Relaxed structures: CuZn3O4

Biaxial strain was applied to CuZn3O4 in the (001) plane. Positive strain is tensile. Indices refer to the conventional cell of the ordered crystal (C2/m). The atoms and the rest of the lattice relaxed, so that the only stress is the imposed one.

CuZn3O4 (C2/m), -0.5% biaxial strain in the (001) plane, spin-polarized, relaxed in LDA:
{"group": "C2/m", "cell": {"a": 9.8, "b": 2.88, "c": 5.344, "beta": 95.36}, "sites": [["Cu", "2d", 0, 0.5, 0.5], ["O", "4i", 0.1248, 0, 0.4116], ["O", "4i", 0.1314, 0.5, 0.916], ["Zn", "2a", 0, 0, 0], ["Zn", "4i", 0.2471, 0, 0.7507]]}

CuZn3O4 (C2/m), -1.5% biaxial strain in the (001) plane, spin-polarized, relaxed in LDA:
{"group": "C2/m", "cell": {"a": 9.701, "b": 2.851, "c": 5.405, "beta": 95.25}, "sites": [["Cu", "2d", 0, 0.5, 0.5], ["O", "4i", 0.1253, 0, 0.4094], ["O", "4i", 0.1317, 0.5, 0.914], ["Zn", "2a", 0, 0, 0], ["Zn", "4i", 0.2475, 0, 0.7508]]}

CuZn3O4 (C2/m), -1.5% biaxial strain in the (001) plane, other dimensions held, spin-polarized, relaxed in LDA:
{"group": "C2/m", "cell": {"a": 9.702, "b": 2.851, "c": 5.313, "beta": 95.41}, "sites": [["Cu", "2d", 0, 0.5, 0.5], ["O", "4i", 0.1246, 0, 0.4058], ["O", "4i", 0.1312, 0.5, 0.911], ["Zn", "2a", 0, 0, 0], ["Zn", "4i", 0.2475, 0, 0.7503]]}
